Computed properties of MgCd3Zn2Te5Se (Cm)

MgCd3Zn2Te5Se was modelled from MgCd3Zn2Se6 (Cm; itself made from CdZnSe2 by substitution) by replacing 83.3% of the Se by Te in an ordered pattern.

VASP relaxed the cell in HSE06, with PBE PAW potentials (Mg, Zn, Se, Cd, Te_GW), a 450 eV cutoff, Gaussian smearing of 0.02 eV, 25% exact exchange screened at 0.2 1/Å, and energies, forces and stresses corrected to twice the k-points along each axis by r2SCAN's change. A copy was also relaxed with r2SCAN (VASP).

Computing times, on virtual CPUs of a shared Intel Xeon server
Method | k-points | One run
HSE06 (VASP) | 3×3×2 | 6 min on 16 CPUs
r2SCAN (VASP) | 6×6×3 | 3.8 min on 12 CPUs
One run is the wall time to compute the 12-atom cell from scratch, at fixed geometry with those k-points, plus any analysis of its bands, orbitals and charges, which differs between methods. Semilocal runs correct the energies, forces and stresses of HSE06 (VASP) for a coarse k-mesh, and a single run's time leaves them out.

Spin-orbit coupling is left out of the properties listed below, though the crystal holds Te. The HSE06 k-mesh is coarse, which can put its gap about 0.1 eV off.

The crystal is monoclinic (Cm). Its primitive cell in fractional coordinates:
a, b, c = 4.465, 8.608, 10.685 Å; α, β, γ = 105.29°, 90°, 105.03°
Mg 0.0003 0.0006 0.0002
Zn 0.6753 0.3506 0.3422
Zn 0.3279 0.6559 0.6479
Te 0.6018 0.2037 0.0832
Te 0.2142 0.4285 0.7827
Te 0.8769 0.7538 0.1308
Te 0.9204 0.8408 0.7268
Te 0.5483 0.0966 0.4513
Se 0.2576 0.5152 0.408
Cd 0.723 0.446 0.9433
Cd 0.3816 0.7632 0.291
Cd 0.0538 0.1077 0.6111

Method | Band gap (eV) | Formation energy (eV/atom) | Volume per atom (Å³)
HSE06 | 1.56 | −0.668 | 31.80
r2SCAN | 1.15 | −0.646 | 31.62

In HSE06 the gap is direct; the valence edge is mainly Te p; the conduction edge is mainly Zn s and Te s. PBEsol in the program VASP disagrees on the band gap, giving 0.65 eV. Local-orbital WC in the program SIESTA disagrees on the band gap, giving 0.72 eV.

At 0 K, the machine-learned potential MACE-MPA-0 finds no imaginary vibration in a supercell of 48 atoms. Its HSE06 energy of mixing from MgCd3Zn2Se6 and MgCd3Zn2Te6 in the Cm structure is +22 meV/atom.